Crystal record: Na2Au2PbGe (Cm)

The starting structure is that of NaAuGe (Imm2), with half of the Ge replaced by Pb in one ordered arrangement.

Structure relaxed by PBE in a DFT program. Relaxed separately: the machine-learned potential PET-OMat-S.

Computing times, on virtual CPUs of a shared Intel Xeon (Granite Rapids) server
Method | k-points | One run
PBE | 9×9×6 | 3 min on 2 CPUs
r2SCAN | 9×9×6 | 4.1 min on 1 CPU
PET-OMat-S | n/a | under 1 s on 1 CPU
One run is the wall time to compute the 6-atom cell from scratch, at fixed geometry with those k-points, plus any analysis of its bands, orbitals and charges, which differs between methods.

The density of states is a broadened average over interpolated bands, and can be 20% or more from the value at the Fermi level itself.

The crystal is monoclinic (Cm). Its primitive cell in POSCAR format:
Na2Au2PbGe
1.0
-5.4352 -2.3147 -0.0472
-5.4352 2.3147 -0.0472
5.139 0 -5.6092
Na Ge Au Pb
2 1 2 1
Direct
0.279 0.279 0.7776
0.4069 0.4069 0.4148
0.6711 0.6711 0.366
0.0307 0.0307 0.2162
0.97 0.97 0.7664
0.6845 0.6845 0.0011

At 0 K, PBE finds no imaginary vibration at the zone centre.

Property | Method and value
Formation energy (eV/atom) | PBE gives −0.279, PET-OMat-S gives −0.279
Volume per atom (Å³) | PBE gives 23.71, PET-OMat-S gives 23.65
Bulk modulus (GPa) | PBE gives 42, PET-OMat-S gives 40
Density of states at E_F (states/eV per atom) | PBE gives 0.28
Shear modulus (GPa) | PBE gives 15, PET-OMat-S gives 15
Highest phonon at Γ (cm⁻¹) | PBE gives 177, PET-OMat-S gives 180

It has no band gap in PBE.